Computed properties of Ta4CrW3N4 (I4mm)

Ta4CrW3N4 was built from TaCrN (P4/nmm) by replacing 75% of the Cr by W in an ordered pattern.

The geometry is from r2SCAN (500 eV cutoff) under symmetry constraints. Values from the hybrid HSE06 and the machine-learned potential MACE-MPA-0 follow a separate relaxation.

Computing times, on virtual CPUs of a shared AMD EPYC server
Method | k-points | One run
r2SCAN | 8×8×8 | 98 s on 1 CPU
r2SCAN (second run) | 8×8×8 | 62 s on 1 CPU
HSE06 | 8×8×8 | 98 s on 12 CPUs
MACE-MPA-0 | n/a | under 1 s on 1 CPU
PBEsol+DMFT (w2dynamics) | 8×8×8 | not given
One run is the wall time to compute the 12-atom cell from scratch, at fixed geometry with those k-points, plus any analysis of its bands, orbitals and charges, which differs between methods. DMFT's k-points and times are for primitive cells, which can have fewer atoms, and one run covers its bands and all the iterations of its loop.

The properties listed below are for a state with no moment on Cr. HSE06 tends to make a metal's bands too wide and its moments too large, so a GGA is often nearer to measurement. The density of states is a broadened average over interpolated bands, and can be 20% or more from the value at the Fermi level itself.

The crystal is tetragonal (I4mm). Its primitive cell in fractional coordinates:
a, b, c = 4.329, 4.329, 8.326 Å; α, β, γ = 105.07°, 105.07°, 90°
N 0.9384 0.9384 0.3768
N 0.4384 0.4384 0.3768
N 0.5613 0.0613 0.6226
N 0.0643 0.5643 0.6286
W 0.7966 0.7966 0.0931
W 0.2966 0.2966 0.0931
W 0.7007 0.2007 0.9014
Cr 0.1998 0.6998 0.8996
Ta 0.0855 0.0855 0.6709
Ta 0.5855 0.5855 0.6709
Ta 0.4161 0.9161 0.3322
Ta 0.9169 0.4169 0.3337

Property | r2SCAN | HSE06 | MACE-MPA-0
Formation energy (eV/atom) | −0.813 | −0.719 | −0.731
Volume per atom (Å³) | 12.09 | 11.98 | 12.08
Bulk modulus (GPa) | 333 | 344 | 311
Density of states within 0.4 eV of E_F (states/eV per atom) | 0.29 | 0.23 | n/a
Shear modulus (GPa) | 191 | 207 | 108
Debye temperature from elasticity (K) | 501 | 519 | 380

It has no band gap in r2SCAN, and the states at the Fermi level are mainly Ta d and W d. It has none in HSE06 either. Dynamical mean-field theory (PBEsol+DMFT in w2dynamics; U = 5.7 eV and J = 0.7 eV on Cr d; a static U of 6 eV on N p) describes the paramagnet at 600 K. Such results depend on U and J, and some true Mott insulators stay metals. The paramagnet is a Fermi liquid. It has a mass enhancement of 1.1 and no large unscreened d moment.

At 0 K, PBEsol in a DFT program finds no imaginary vibration at the zone centre. Its r2SCAN energy of mixing from TaCrN and TaWN in the P4/nmm structure is +9 meV/atom.